HgSnS (P3m1)

The starting structure is a calculated one from the Alexandria database (agm001263651).

Our DFT code relaxed the cell in r2SCAN, with our DFT code's soft PAW datasets, plane waves to 500 eV, Gaussian smearing of 0.02 eV. That geometry also served for the hybrid HSE06 (VASP). A copy was also relaxed with PBEsol (our DFT code) and the machine-learned potential PET-OMAD-S.

Computing times, on virtual CPUs of a shared AMD EPYC server
Method | k-points | One run
r2SCAN (our DFT code) | 8×8×5 | 39 s on 1 CPU
r2SCAN (VASP) | 8×8×5 | not given
PBEsol (our DFT code) | 8×8×5 | 23 s on 1 CPU
LAK (VASP) | 8×8×5 | not given
OFR2 (VASP) | 8×8×5 | not given
HSE06 (VASP) | 4×4×3 | not given
HSE12 (VASP) | 4×4×3 | not given
PET-OMAD-S | n/a | under 1 s on 1 CPU
One run is the wall time to compute the 3-atom cell from scratch, at fixed geometry with those k-points, plus any analysis of its bands, orbitals and charges, which differs between methods. Semilocal runs correct the energies, forces and stresses of HSE06 (VASP) and HSE12 (VASP) for a coarse k-mesh, and a single run's time leaves them out.

Spin-orbit coupling is left out of the properties listed below, though the crystal holds Hg. The formation energy's elemental references include the S8 molecule. The HSE06 k-mesh is coarse, which can put its gap about 0.05 eV off.

The crystal is trigonal (P3m1). Its primitive cell in extended XYZ format, in Å:
3
Lattice="4.1046 0 0 -2.0523 3.5547 0 0 0 5.6284" pbc="T T T"
S 2.052 1.185 3.389
Sn 0 2.37 2.095
Hg 0 0 5.62

At 0 K, PBEsol finds no imaginary vibration at the zone centre.

Property | Method and value
Band gap (eV) | r2SCAN gives 0.26, HSE06 gives 0.39, PBEsol gives 0.00
Formation energy (eV/atom) | r2SCAN gives −0.232, PBEsol gives −0.237, PET-OMAD-S gives −0.246
Volume per atom (Å³) | r2SCAN gives 27.37, PBEsol gives 24.91, PET-OMAD-S gives 24.52
Bulk modulus (GPa) | PBEsol gives 28, PET-OMAD-S gives 33
Harmonic-mean electron mass (m_e) | HSE06 gives 0.234
Harmonic-mean hole mass (m_e) | HSE06 gives 0.43
Shear modulus (GPa) | PBEsol gives 11, PET-OMAD-S gives 10
Debye temperature from elasticity (K) | PBEsol gives 134, PET-OMAD-S gives 128
Highest TO phonon at Γ (cm⁻¹) | PBEsol gives 171, PET-OMAD-S gives 201